Relaxed structures: Ag3AuCl4

In Ag3AuCl4, every Ag atom was replaced by Li, Na or Cu. Each began in the structure of Ag3AuCl4, and the atoms and the lattice relaxed within its symmetry.

Na3AuCl4 (I4/mmm), held on the lattice of Ag3AuCl4, relaxed in PBE (VASP):
{"group": "I4/mmm", "cell": {"a": 5.457, "c": 11.972}, "sites": [["Au", "2a", 0, 0, 0], ["Cl", "4c", 0, 0.5, 0], ["Cl", "4e", 0, 0, 0.2635], ["Na", "2b", 0, 0, 0.5], ["Na", "4d", 0, 0.5, 0.25]]}
